Relaxed structures: La2I5

Films of La2I5 were cut with (001), (010) or (110) faces. Each has the bulk's composition, and bare surfaces. The in-plane lattice was held at the bulk's, and all atoms relaxed.

La2I5 (P21/m), relaxed in r2SCAN:
{"group": "P2_1/m", "cell": {"a": 8.803, "b": 4.413, "c": 14.975, "beta": 90.49}, "sites": [["I", "2e", 0.1488, 0.25, 0.8712], ["I", "2e", 0.161, 0.25, 0.2748], ["I", "2e", 0.195, 0.75, 0.5095], ["I", "2e", 0.3443, 0.75, 0.0677], ["I", "2e", 0.4459, 0.25, 0.6819], ["La", "2e", 0.0756, 0.25, 0.6549], ["La", "2e", 0.4235, 0.75, 0.8448]]}

La2I5 (P21/m), relaxed in PBEsol:
{"group": "P2_1/m", "cell": {"a": 8.446, "b": 4.315, "c": 14.654, "beta": 90.24}, "sites": [["I", "2e", 0.1508, 0.75, 0.1301], ["I", "2e", 0.1734, 0.75, 0.7307], ["I", "2e", 0.1999, 0.25, 0.4927], ["I", "2e", 0.3358, 0.25, 0.9367], ["I", "2e", 0.4495, 0.75, 0.3239], ["La", "2e", 0.072, 0.75, 0.3454], ["La", "2e", 0.4361, 0.25, 0.1592]]}

The (001) surface of La2I5 (P21/m), 14.7 Å film, relaxed in r2SCAN:
14
Lattice="8.8026 0 0 0 4.4134 0 0 0 25.7992" pbc="T T F"
I 5.48 3.31 6.29
I 1.578 3.31 7.393
La 3.985 1.103 8.062
I 7.38 1.103 9.394
I 3.97 3.31 10.469
La 0.671 3.31 10.575
I 1.635 1.103 12.809
I 7.104 3.31 12.99
La 8.068 1.103 15.224
I 4.769 1.103 15.33
I 1.359 3.31 16.406
La 4.754 3.31 17.737
I 7.161 1.103 18.407
I 3.259 1.103 19.51

The (001) surface of La2I5 (P21/m), 14.7 Å film, relaxed in PBEsol:
14
Lattice="8.4457 0 0 0 4.3146 0 0 0 25.7992" pbc="T T F"
I 5.294 3.236 6.339
I 1.442 3.236 7.473
La 3.814 1.079 8.104
I 7.015 1.079 9.421
I 3.821 3.236 10.487
La 0.617 3.236 10.622
I 1.622 1.079 12.821
I 6.763 3.236 12.978
La 7.768 1.079 15.178
I 4.564 1.079 15.312
I 1.37 3.236 16.378
La 4.571 3.236 17.695
I 6.943 1.079 18.326
I 3.091 1.079 19.46

The (010) surface of La2I5 (P21/m), 8.6 Å film, relaxed in r2SCAN:
28
Lattice="14.9742 0.0961 0 0.0196 8.8027 0 0 0 19.4721" pbc="T T F"
I 0.605 4.829 6.001
I 7.647 7.704 6.007
I 11.03 1.752 6.21
I 4.722 3.872 6.374
I 1.896 0.88 6.673
La 5.076 0.765 6.836
La 12.655 4.349 6.984
I 12.915 7.429 8.148
La 2.366 3.444 8.542
La 9.779 8.276 8.496
I 10.053 5.013 8.658
I 7.353 1.797 8.76
I 4.329 7.285 8.795
I 14.007 2.848 9.287
I 0.987 6.051 10.185
I 10.665 1.614 10.677
I 7.641 7.102 10.712
I 4.941 3.886 10.814
La 12.628 5.455 10.93
La 5.215 0.623 10.977
I 2.079 1.47 11.324
La 2.338 4.55 12.488
La 9.918 8.134 12.636
I 13.098 8.019 12.8
I 10.272 5.027 13.098
I 3.963 7.147 13.262
I 7.347 1.195 13.465
I 14.389 4.069 13.471

The (010) surface of La2I5 (P21/m), 8.6 Å film, relaxed in PBEsol:
28
Lattice="14.6543 0.0003 0 -0.0349 8.4456 0 0 0 19.4721" pbc="T T F"
I 0.697 4.909 6.126
I 7.422 7.32 6.061
I 10.812 1.623 6.249
I 4.723 3.765 6.465
I 1.879 0.96 6.711
La 4.989 0.705 6.892
La 12.44 4.213 6.975
I 12.617 7.132 8.326
La 9.523 7.924 8.479
La 2.349 3.494 8.601
I 9.794 4.742 8.59
I 7.204 1.732 8.83
I 4.06 6.897 8.808
I 13.78 2.596 9.15
I 0.839 5.85 10.323
I 7.416 6.714 10.642
I 10.56 1.549 10.664
I 4.825 3.704 10.882
La 12.27 4.952 10.871
La 5.096 0.522 10.993
I 2.003 1.314 11.147
La 2.179 4.233 12.497
La 9.631 7.741 12.58
I 12.74 7.486 12.761
I 9.896 4.68 13.007
I 3.807 6.823 13.223
I 13.923 3.537 13.346
I 7.197 1.125 13.411

The (110) surface of La2I5 (P21/m), 7.7 Å film, relaxed in r2SCAN:
28
Lattice="14.9742 0.0856 0 0.0196 9.8469 0 0 0 20.2998" pbc="T T F"
I 7.892 2.013 6.105
I 0.415 6.894 6.105
I 12.305 0.79 6.675
I 4.827 5.671 6.675
I 3.972 0.076 7.644
I 11.47 5.042 7.644
La 5.567 2.883 8.079
La 13.064 7.848 8.079
La 9.922 2.217 8.511
La 2.444 7.098 8.511
I 2.737 3.83 9.49
I 10.234 8.796 9.49
I 7.824 4.815 9.704
I 0.346 9.695 9.705
I 7.184 1.386 10.595
I 14.682 6.352 10.595
I 12.272 2.371 10.81
I 4.795 7.252 10.809
La 5.087 3.983 11.789
La 12.584 8.949 11.789
La 9.442 3.318 12.221
La 1.964 8.199 12.221
I 3.539 1.158 12.655
I 11.036 6.124 12.655
I 10.181 0.53 13.624
I 2.704 5.41 13.624
I 7.117 4.187 14.195
I 14.614 9.153 14.195

The (110) surface of La2I5 (P21/m), 7.7 Å film, relaxed in PBEsol:
28
Lattice="14.6543 0.0002 0 -0.0349 9.4839 0 0 0 20.2998" pbc="T T F"
I 7.705 1.864 6.117
I 0.36 6.604 6.117
I 12.031 0.746 6.728
I 4.687 5.489 6.728
I 3.852 0.041 7.651
I 11.161 4.782 7.652
La 5.454 2.756 8.085
La 12.764 7.497 8.085
La 9.644 2.051 8.544
La 2.299 6.794 8.543
I 2.667 3.628 9.521
I 9.977 8.369 9.521
I 7.653 4.626 9.717
I 0.309 9.367 9.716
I 7.002 1.264 10.582
I 14.31 6.006 10.584
I 11.987 2.261 10.779
I 4.642 7.004 10.779
La 5.011 3.839 11.756
La 12.32 8.579 11.756
La 9.201 3.134 12.215
La 1.856 7.877 12.215
I 3.493 1.108 12.648
I 10.803 5.849 12.649
I 9.967 0.401 13.572
I 2.623 5.144 13.572
I 6.949 4.025 14.183
I 14.259 8.769 14.183
